Relaxed structures: ZnAl2Se4

In ZnAl2Se4, every Zn atom was replaced by Ca or Hg. Each began in the structure of ZnAl2Se4, and the atoms and the lattice relaxed within its symmetry.

ZnAl2Se4 (I-4), relaxed in PBEsol (VASP):
{"group": "I-4", "cell": {"a": 5.519, "c": 10.834}, "sites": [["Al", "2b", 0, 0, 0.5], ["Al", "2d", 0, 0.5, 0.75], ["Se", "8g", 0.2335, 0.2587, 0.3663], ["Zn", "2a", 0, 0, 0]]}

HgAl2Se4 (I-4), relaxed in PBEsol (VASP):
{"group": "I-4", "cell": {"a": 5.737, "c": 10.782}, "sites": [["Al", "2b", 0, 0, 0.5], ["Al", "2d", 0, 0.5, 0.75], ["Hg", "2a", 0, 0, 0], ["Se", "8g", 0.2225, 0.2389, 0.3597]]}
